Relaxed structures: Ga2Al3P3As2

Films of Ga2Al3P3As2 with (100) faces were cut to different thicknesses. Each has the bulk's composition, and bare surfaces. Indices refer to the conventional cell of the ordered crystal (Imm2). The in-plane lattice was held at the bulk's, and all atoms relaxed.

The (100) surface of Ga2Al3P3As2 (Imm2), 4.0 Å film, relaxed in PBE (VASP):
20
Lattice="5.5936 0 0 0 19.7811 0 0 0 14.9797" pbc="T T F"
As 1.618 7.869 6.099
As 1.618 11.912 6.099
P 1.623 3.901 6.396
P 1.623 15.88 6.396
P 1.618 0 6.487
Al 2.581 9.891 7.102
Ga 2.601 5.888 7.172
Ga 2.601 13.893 7.172
Al 2.546 1.969 7.356
Al 2.546 17.812 7.356
Al 5.343 7.922 7.624
Al 5.343 11.859 7.624
Ga 5.398 4.002 7.808
Ga 5.398 15.779 7.808
Al 5.378 0 7.878
P 4.415 9.891 8.493
P 4.42 5.989 8.584
P 4.42 13.792 8.584
As 4.415 2.021 8.881
As 4.415 17.76 8.881

The (100) surface of Ga2Al3P3As2 (Imm2), 5.9 Å film, relaxed in PBE (VASP):
30
Lattice="5.5936 0 0 0 19.7811 0 0 0 16.9595" pbc="T T F"
As 1.376 7.884 6.237
As 1.376 11.897 6.237
P 1.393 0 6.333
P 1.398 3.946 6.323
P 1.398 15.836 6.323
Al 2.534 1.971 6.863
Ga 2.621 5.87 6.875
Al 2.604 9.891 6.905
Ga 2.621 13.911 6.875
Al 2.534 17.81 6.863
Al 0.31 0 8.48
As 4.395 1.984 8.48
Ga 0.267 4.013 8.48
P 4.398 5.94 8.48
Al 0.199 7.913 8.48
P 4.39 9.891 8.48
Al 0.199 11.868 8.48
P 4.398 13.841 8.48
Ga 0.267 15.768 8.48
As 4.395 17.797 8.48
Al 2.534 1.971 10.097
Ga 2.621 5.87 10.084
Al 2.604 9.891 10.054
Ga 2.621 13.911 10.084
Al 2.534 17.81 10.097
P 1.393 0 10.626
P 1.398 3.946 10.636
P 1.398 15.836 10.636
As 1.376 7.884 10.722
As 1.376 11.897 10.722

The (100) surface of Ga2Al3P3As2 (Imm2), 7.9 Å film, relaxed in PBE (VASP):
40
Lattice="5.5936 0 0 0 19.7811 0 0 0 18.9393" pbc="T T F"
As 1.387 7.872 6.175
As 1.387 11.909 6.175
P 1.39 3.934 6.341
P 1.39 15.847 6.341
P 1.378 0 6.361
Al 2.48 1.964 6.99
Ga 2.563 5.866 6.971
Al 2.525 9.891 6.978
Ga 2.563 13.916 6.971
Al 2.48 17.817 6.99
Al 0.095 7.909 8.298
Al 0.095 11.872 8.298
Al 0.21 0 8.417
Ga 0.172 4.01 8.396
Ga 0.172 15.771 8.396
P 4.339 5.938 8.517
P 4.332 9.891 8.482
P 4.339 13.843 8.517
As 4.327 1.985 8.569
As 4.327 17.796 8.569
P 1.542 3.953 10.422
As 1.53 7.906 10.371
As 1.53 11.875 10.371
P 1.542 15.829 10.422
P 1.536 0 10.457
Ga 2.969 5.881 10.543
Al 3.007 9.891 10.522
Ga 2.969 13.9 10.543
Al 2.892 1.981 10.641
Al 2.892 17.8 10.641
Al 5.277 7.926 11.949
Al 5.277 11.855 11.949
Al 5.322 0 11.961
Ga 5.36 4.025 11.968
Ga 5.36 15.756 11.968
P 4.187 5.956 12.598
P 4.175 9.891 12.578
P 4.187 13.825 12.598
As 4.184 2.018 12.764
As 4.184 17.763 12.764
